Crystal record: LuPdGa2 (Cmmm)

This crystal was derived from LaPdGa2 (Cmmm; itself made from LaNiGa2 by substitution) by replacing La by Lu.

VASP relaxed the cell in PBE, with PBE PAW potentials (Ga_d, Pd, Lu_3), a 500 eV cutoff, Gaussian smearing of 0.1 eV. A copy was also relaxed with the machine-learned potential PET-OMAD-S.

Computing times, on virtual CPUs of a shared server
Method | k-points | One run
PBE (VASP) | 8×8×8 | 2.7 min on 6 CPUs
r2SCAN (VASP) | 8×8×8 | 3.6 min on 6 CPUs
PET-OMAD-S | n/a | under 1 s on 1 CPU
One run is the wall time to compute the 8-atom cell from scratch, at fixed geometry with those k-points, plus any analysis of its bands, orbitals and charges, which differs between methods.

A machine-learned potential finds that this structure, once disturbed, distorts and gains at least 24 meV per atom. The density of states is a broadened average over interpolated bands, and can be 20% or more from the value at the Fermi level itself.

data_LuPdGa2
_symmetry_space_group_name_H-M 'Cmmm'
_symmetry_Int_Tables_number 65
_cell_length_a 4.159
_cell_length_b 18.859
_cell_length_c 3.916
_cell_angle_alpha 90
_cell_angle_beta 90
_cell_angle_gamma 90
loop_
_atom_site_label
_atom_site_fract_x
_atom_site_fract_y
_atom_site_fract_z
Ga1 0 0.5 0
Ga2 0 0 0.5
Ga3 0 0.2845 0.5
Pd1 0 0.4149 0.5
Lu1 0 0.1451 0

Property | Method and value
Formation energy (eV/atom) | PBE gives −0.670, PET-OMAD-S gives −0.673
Volume per atom (Å³) | PBE gives 19.20, PET-OMAD-S gives 18.14
Bulk modulus (GPa) | PET-OMAD-S gives 94
Density of states at E_F (states/eV per atom) | PBE gives 0.51

It has no band gap in PBE, and the states at the Fermi level are mainly Lu d, Pd d and Ga p.

At 0 K, PET-OMAD-S finds it unstable, with imaginary vibration in a supercell of 32 atoms (down to 89i cm⁻¹).